Computed properties of Zr3Sb (Pmmn)

Zr3Sb was modelled from Zr3Sn (Pmmn) by replacing Sn by Sb.

We optimised the atoms and lattice with plane-wave r2SCAN in our DFT code, keeping the symmetry. We then ran the hybrid HSE06 (our DFT code) on the result. For comparison we relaxed it with PBEsol (our DFT code) and the machine-learned potential PET-MAD-S 1.6.

Computing times, on virtual CPUs of a shared AMD EPYC server
Method | k-points | One run
r2SCAN (our DFT code) | 8×7×7 | 83 s on 1 CPU
PBEsol (our DFT code) | 8×7×7 | 47 s on 1 CPU
r2SCAN+D3(BJ) (our DFT code) | 8×7×7 | 57 s on 1 CPU
TM (VASP) | 8×7×7 | not given
HSEsol (our DFT code) | 7×6×6 | 56 s on 8 CPUs
HSE06 (our DFT code) | 7×6×6 | 55 s on 8 CPUs
PET-MAD-S 1.6 | n/a | under 1 s on 1 CPU
One run is the wall time to compute the 8-atom cell from scratch, at fixed geometry with those k-points, plus any analysis of its bands, orbitals and charges, which differs between methods.

A machine-learned potential finds that this structure, once disturbed, distorts and gains at least 25 meV per atom. HSE06 tends to make a metal's bands too wide and its moments too large, so a GGA is often nearer to measurement. The density of states is a broadened average over interpolated bands, and can be 20% or more from the value at the Fermi level itself.

{"space_group": "Pmmn (No. 59, origin choice 1)", "abc_angstrom": [5.151, 6.07, 5.671], "angles": [90, 90, 90], "sites": [["Zr", "2a", 0, 0, 0.8622], ["Zr", "4e", 0, 0.251, 0.3547], ["Sb", "2b", 0.5, 0, 0.1599]]}

Method | Formation energy (eV/atom) | Volume per atom (Å³) | Density of states at E_F (states/eV per atom) | Highest phonon at Γ (cm⁻¹)
r2SCAN | −0.432 | 22.16 | 0.92 | n/a
HSE06 | n/a | n/a | 0.73 | n/a
PBEsol | −0.435 | 21.41 | 0.96 | 205
PET-MAD-S 1.6 | −0.436 | 22.26 | n/a | 223

It has no band gap in r2SCAN, and the states at the Fermi level are mainly Zr d. It has none in HSEsol or HSE06 either.

At 0 K, PBEsol finds a vibration that is very soft or unstable.